Crystal record: LaY2Au2Zn (I4mm)

This crystal was derived from Y3Au2Zn (P4/mmm) by replacing 33.3% of the Y by La in an ordered pattern.

How was it computed?
r2SCAN: meta-GGA DFT (our DFT code), gave the structure
PBEsol: plane-wave DFT (our DFT code), relaxed for itself
MACE-MPA-0: machine-learned potential, relaxed for itself
TASK: meta-GGA DFT (VASP), at the r2SCAN geometry

Computing times, on virtual CPUs of a shared AMD EPYC server
Method | k-points | One run
r2SCAN (our DFT code) | 6×6×6 | 2.4 min on 1 CPU
PBEsol (our DFT code) | 6×6×6 | 74 s on 1 CPU
TASK (VASP) | 6×6×6 | not given
r2SCAN+SOC (our DFT code) | 6×6×6 | 2.4 min on 2 CPUs
MACE-MPA-0 | n/a | under 1 s on 1 CPU
One run is the wall time to compute the 12-atom cell from scratch, at fixed geometry with those k-points, plus any analysis of its bands, orbitals and charges, which differs between methods.

TASK is a meta-GGA for band gaps, whose exchange depends strongly on the kinetic energy density, with LDA correlation. The density of states is a broadened average over interpolated bands, and can be 20% or more from the value at the Fermi level itself.

Where are the atoms?
The crystal is tetragonal, I4mm (No. 107), with a = 5.168 Å, c = 21.723 Å. Its sites are Zn 4b (0, 1/2, 0.2447); La 2a (0, 0, 0.0005), 2a (0, 0, 0.3302); Y 2a (0, 0, 0.5023), 2a (0, 0, 0.1657), 2a (0, 0, 0.6688), 2a (0, 0, 0.8311); Au 4b (0, 1/2, 0.0918), 4b (0, 1/2, 0.4142).

What does the calculation predict?
Property | Method and value
Formation energy (eV/atom) | r2SCAN gives −0.713, PBEsol gives −0.647, MACE-MPA-0 gives −0.665
Volume per atom (Å³) | r2SCAN gives 24.18, PBEsol gives 23.30, MACE-MPA-0 gives 24.62
Bulk modulus (GPa) | MACE-MPA-0 gives 66
Density of states within 0.4 eV of E_F (states/eV per atom) | r2SCAN gives 0.69, PBEsol gives 0.78, TASK gives 0.57

It has no band gap in r2SCAN.

What is known of its stability?
At 0 K, r2SCAN finds no imaginary vibration at the zone centre. Its r2SCAN energy of mixing from Y3Au2Zn and La3Au2Zn in the P4/mmm structure is +20 meV/atom.